Crystal record: CaMgZn2Al2 (P-3m1)

This crystal was built from BaMgZn2Al2 (P-3m1) by replacing Ba by Ca.

How was it computed?
Structure relaxed by r2SCAN in our DFT code. Relaxed separately: PBEsol (our DFT code).

Computing times, on virtual CPUs of a shared AMD EPYC server
Method | k-points | One run
r2SCAN (our DFT code) | 9×9×5 | 29 s on 1 CPU
PBEsol (our DFT code) | 9×9×5 | 19 s on 1 CPU
MS2 (GPAW) | 9×9×5 | not given
HSE06 (our DFT code) | 7×7×4 | 39 s on 2 CPUs
One run is the wall time to compute the 6-atom cell from scratch, at fixed geometry with those k-points, plus any analysis of its bands, orbitals and charges, which differs between methods.

The plasma energy is the unscreened one, from the bands' slopes on the Fermi surface, which was sampled on a fine grid of its own, and not on the k-mesh. It is not the plasmon's energy, which is shifted by transitions between bands. Among metals that have been measured, Drude fits to optical data mostly come within 10% of such values for simple and noble metals. They are up to about 40% lower for transition metals and their compounds, and lower still for strongly correlated ones. The mean over directions is a root mean square. The resistivity is only the part that phonons cause in a perfect, ordered crystal, by the Boltzmann equation with harmonic phonons and no thermal expansion. In tests, half of 74 compounds measured 1.1 to 2 times r2SCAN's value, or 1.2 to 2.1 times PBEsol's, in part from their defects. A quarter measured more, carbides often several times as much, and a few about a third less than was computed. The mean over directions is the inverse of the mean conductivity, and is near a polycrystal's value.

What does the calculation predict?
Formation energy (eV/atom): r2SCAN gives −0.208, PBEsol gives −0.181
Volume per atom (Å³): r2SCAN gives 19.82, PBEsol gives 19.39
Resistivity from phonons at 300 K (mean over directions), in μΩ cm: r2SCAN gives 16.9, PBEsol gives 17.7
Drude plasma energy (mean over directions), in eV: r2SCAN gives 5.18, PBEsol gives 5.35

It has no band gap in r2SCAN. It has none in HSE06 either. GAM in the program VASP disagrees on the formation energy, giving 0.125 eV/atom.

What is known of its stability?
At 0 K, r2SCAN finds no imaginary vibration in a supercell of 192 atoms.

Where are the atoms?
data_CaMgZn2Al2
_symmetry_space_group_name_H-M 'P-3m1'
_symmetry_Int_Tables_number 164
_cell_length_a 4.396
_cell_length_b 4.396
_cell_length_c 7.106
_cell_angle_alpha 90
_cell_angle_beta 90
_cell_angle_gamma 120
loop_
_atom_site_label
_atom_site_fract_x
_atom_site_fract_y
_atom_site_fract_z
Mg1 0 0 0.5
Al1 0.6667 0.3333 0.2881
Zn1 0.3333 0.6667 0.287
Ca1 0 0 0